Relaxed structures: EuGe2

Films of EuGe2 with (11-20) faces were cut to different thicknesses. Each has the bulk's composition, and bare surfaces. The in-plane lattice was held at the bulk's, and all atoms relaxed.

EuGe2 (P6/mmm), spin-polarized, relaxed in PBE (VASP):
{"group": "P6/mmm", "cell": {"a": 4.417, "c": 4.195}, "sites": [["Eu", "1a", 0, 0, 0], ["Ge", "2d", "1/3", "2/3", 0.5]]}

The (11-20) surface of EuGe2 (P6/mmm), 4.4 Å film, spin-polarized, relaxed in PBE (VASP):
6
Lattice="7.6494 0 0 0 4.1948 0 0 0 15.2082" pbc="T T F"
Ge 1.285 2.097 6.483
Ge 6.365 2.097 6.483
Eu 3.825 0 6.577
Eu 0 0 8.632
Ge 2.54 2.097 8.726
Ge 5.109 2.097 8.726

The (11-20) surface of EuGe2 (P6/mmm), 6.6 Å film, spin-polarized, relaxed in PBE (VASP):
9
Lattice="7.6494 0 0 0 4.1948 0 0 0 17.4164" pbc="T T F"
Ge 1.317 2.097 6.446
Ge 6.333 2.097 6.446
Eu 3.825 0 6.607
Eu 0 0 8.708
Ge 2.471 2.097 8.708
Ge 5.178 2.097 8.708
Eu 3.825 0 10.809
Ge 1.317 2.097 10.97
Ge 6.333 2.097 10.97

The (11-20) surface of EuGe2 (P6/mmm), 8.8 Å film, spin-polarized, relaxed in PBE (VASP):
12
Lattice="7.6494 0 0 0 4.1948 0 0 0 19.6246" pbc="T T F"
Ge 1.295 2.097 6.493
Ge 6.355 2.097 6.493
Eu 3.825 0 6.684
Eu 0 0 8.738
Ge 2.506 2.097 8.701
Ge 5.144 2.097 8.701
Eu 3.825 0 10.886
Ge 1.319 2.097 10.924
Ge 6.33 2.097 10.924
Eu 0 0 12.94
Ge 2.53 2.097 13.132
Ge 5.119 2.097 13.132

The (11-20) surface of EuGe2 (P6/mmm), 11.0 Å film, spin-polarized, relaxed in PBE (VASP):
15
Lattice="7.6494 0 0 0 4.1948 0 0 0 21.8328" pbc="T T F"
Ge 1.298 2.097 6.548
Ge 6.351 2.097 6.548
Eu 3.825 0 6.725
Ge 2.523 2.097 8.75
Ge 5.126 2.097 8.75
Eu 0 0 8.774
Eu 3.825 0 10.916
Ge 1.283 2.097 10.916
Ge 6.367 2.097 10.916
Eu 0 0 13.059
Ge 2.523 2.097 13.083
Ge 5.126 2.097 13.083
Eu 3.825 0 15.107
Ge 1.298 2.097 15.285
Ge 6.351 2.097 15.285
